CdV2P2O10 (Fdd2)

The starting structure is Materials Project mp-557159.

VASP relaxed the atoms and the lattice in PBE+U, with PBE PAW potentials (O, P, V_pv, Cd), a 520 eV cutoff, Gaussian smearing of 0.05 eV, U = 3.25 eV on V d and 4×4×4 k-points along the computed cell's own vectors. r2SCAN was run once at that geometry, with no U, from the same starting spins. The spins are collinear and spin–orbit coupling is left out, so no moment has an orbital part. An atom's moment is the part within a sphere round it, so the atoms' moments needn't add up to the cell's. In a test, such moments on V to Ni lay typically 0.2 to 0.4 μB from measured ordered moments. In a test, a search of spin orders like the one below ended with antiparallel spins for three in four known antiferromagnets, and with parallel ones for seven in eight ferromagnets.

Computing times, on virtual CPUs of a shared server
Method | k-points | Work | Runs | Total CPU time
PBE+U (VASP) | 4×4×4 | 1 cell of 30 atoms, relaxed | 4 | 4.2 h
r2SCAN (VASP) | 4×4×4 | 1 cell of 30 atoms, fixed geometry | 1 | 2.1 h
A total includes any relaxation, mostly from another method's geometry, and further runs for band edges, spin states, other properties or references, whose cells and meshes can differ.

The PBE+U formation energy is against the pure elements, each relaxed by the same method but with no U on V. It includes the fitted corrections of Wang et al. (2021) that the Materials Project uses: −0.687 eV for each O and −1.700 eV for each V. In a test on known compounds, such values lay typically 0.05 eV per atom from measured enthalpies, and over 0.18 in one case of ten. It doesn't show whether the crystal is stable against other compounds.

The crystal is orthorhombic (Fdd2). Its 30-atom cell in POSCAR format:
CdV2P2O10
1.0
0 8.1294 3.6386
5.7889 0 3.6386
5.7889 8.1294 0
O P V Cd
20 4 4 2
Direct
0.1873 0.8688 0.3457
0.0801 0.3915 0.8902
0.6118 0.3598 0.8585
0.6947 0.9743 0.998
0.0094 0.335 0.6897
0.252 0.917 0.5553
0.8434 0.6725 0.8249
0.9043 0.6517 0.0627
0.6725 0.8434 0.6592
0.9743 0.6947 0.333
0.917 0.252 0.2757
0.4251 0.5908 0.4066
0.8688 0.1873 0.5983
0.6517 0.9043 0.3812
0.2841 0.5603 0.915
0.5908 0.4251 0.5775
0.3915 0.0801 0.6382
0.335 0.0094 0.9659
0.3598 0.6118 0.1699
0.5603 0.2841 0.2406
0.2144 0.7976 0.2025
0.4645 0.0475 0.4524
0.7976 0.2144 0.7855
0.0475 0.4645 0.0356
0.6448 0.635 0.0958
0.6256 0.1542 0.615
0.635 0.6448 0.6244
0.1542 0.6256 0.6052
0.003 0.003 0.997
0.253 0.253 0.247

Spin moments in μB, in the same order of atoms:
PBE+U: −0.01 −0.01 −0.01 0.00 0.00 0.00 −0.12 −0.01 −0.12 0.00 0.00 −0.12 −0.01 −0.01 0.00 −0.12 −0.01 0.00 −0.01 0.00 0.00 0.00 0.00 0.00 1.08 1.08 1.08 1.08 0.01 0.01
r2SCAN: 0.00 0.00 0.00 0.01 0.00 0.01 −0.15 0.00 −0.15 0.01 0.01 −0.15 0.00 0.00 0.00 −0.15 0.00 0.00 0.00 0.00 0.00 0.00 0.00 0.00 1.08 1.08 1.08 1.08 0.01 0.01

Property | Method and value
Net spin moment of the 30-atom cell | PBE+U gives 4.00 μB, r2SCAN gives 4.00 μB
Formation energy | PBE+U gives −2.487 eV/atom
Volume | PBE+U gives 11.42 Å³ per atom

In PBE+U the state given has parallel spins, and a gap at the computed k-points. Its spins started with sizes of 3 μB on V. The crystal was first relaxed from a start with parallel spins, and two other patterns of signs were then tried at that geometry. The first state is the one given. The nearest other had antiparallel spins that cancel, and lay within 1 meV per atom of V of it, above or below. So small a difference leaves the true order open. The relaxation kept the symmetry of the atoms and their starting spins. Any distortions of under 0.02 Å were then averaged out.

The measured lattice constant a is 11.571 Å (Crystallography Open Database entry 1001520, 1993), while PBE+U gives 11.578 Å. The measured lattice constant b is 15.88 Å (Crystallography Open Database entry 1001520, 1993), while PBE+U gives 16.259 Å. The measured lattice constant c is 7.138 Å (Crystallography Open Database entry 1001520, 1993), while PBE+U gives 7.277 Å.